Magnetic moments of TiFe2Sn3Bi (Pnma)

The starting structure is that of NdRh2Sn4 (Pnma), with Rh replaced by Fe, the Sn on one of its sites replaced by Bi, and Nd replaced by Ti.

VASP relaxed the atoms and the lattice in PBE, with PBE PAW potentials (Ti_pv, Fe_pv, Sn_d, Bi), a 520 eV cutoff, Gaussian smearing of 0.1 eV and 2×7×4 k-points along the computed cell's own vectors. The spins are collinear and spin–orbit coupling is left out, so no moment has an orbital part. An atom's moment is the part within a sphere round it, so the atoms' moments needn't add up to the cell's. In a test, such moments on V to Ni lay typically 0.2 to 0.4 μB from measured ordered moments. In a test, a search of spin orders like the one below ended with antiparallel spins for three in four known antiferromagnets, and with parallel ones for seven in eight ferromagnets.

Computing times, on virtual CPUs of a shared Intel Xeon server
Method | k-points | Work | Runs | Total CPU time
PBE (VASP) | 2×7×4 | 1 cell of 28 atoms, relaxed | 9 | 35 h
A total includes any relaxation, mostly from another method's geometry, and further runs for band edges, spin states, other properties or references, whose cells and meshes can differ.

The atoms moved far, or the cell changed much in shape, as it relaxed. So its bonds may not be those of the starting structure. The PBE formation energy is against the pure elements, each relaxed by the same method, and has no fitted corrections. In a test on known compounds, such values lay typically 0.05 eV per atom from measured enthalpies, and over 0.18 in one case of ten.

The crystal is orthorhombic (Pnma). Its 28-atom cell in POSCAR format:
TiFe2Sn3Bi
1.0
20.2078 0 0
0 3.9841 0
0 0 7.6243
Ti Fe Sn Bi
4 8 12 4
Direct
0.9545 0.25 0.0692
0.0455 0.75 0.9308
0.5455 0.75 0.5692
0.4545 0.25 0.4308
0.8113 0.25 0.3418
0.9969 0.25 0.7702
0.5031 0.75 0.2702
0.3113 0.25 0.1582
0.4969 0.25 0.7298
0.0031 0.75 0.2298
0.6887 0.75 0.8418
0.1887 0.75 0.6582
0.5585 0.75 0.9469
0.8617 0.75 0.1728
0.09 0.25 0.2059
0.3617 0.75 0.3272
0.9415 0.25 0.4469
0.91 0.75 0.7941
0.59 0.25 0.2941
0.1383 0.25 0.8272
0.0585 0.75 0.5531
0.4415 0.25 0.0531
0.41 0.75 0.7059
0.6383 0.25 0.6728
0.2173 0.25 0.4219
0.7827 0.75 0.5781
0.2827 0.75 0.9219
0.7173 0.25 0.0781

Spin moments in μB, in the same order of atoms:
PBE: −0.02 0.02 0.02 −0.02 2.03 −0.05 0.05 2.03 −0.05 0.05 −2.03 −2.03 0.03 −0.04 0.01 −0.04 −0.03 −0.01 0.01 0.04 0.03 −0.03 −0.01 0.04 0.03 −0.03 −0.03 0.03

Property | Method and value
Net spin moment of the 28-atom cell | PBE gives 0.00 μB
Formation energy | PBE gives 0.072 eV/atom
Volume | PBE gives 21.92 Å³ per atom

In PBE the state given has antiparallel spins that cancel, and no gap or one of under 0.1 eV. Its spins started with sizes of 3 μB on some of the Fe. The crystal was first relaxed from a start with parallel spins, and two other patterns of signs were then tried at that geometry. The lower lay 4 meV per atom of Fe below the first state, so it was relaxed in its turn and is the one given. The first had parallel spins, with a net moment of 6.99 μB for this cell. So small a difference leaves the true order open. The relaxation kept the symmetry of the atoms and their starting spins. Any distortions of under 0.02 Å were then averaged out.

As the formation energy is positive, the crystal is unstable against its elements in this method.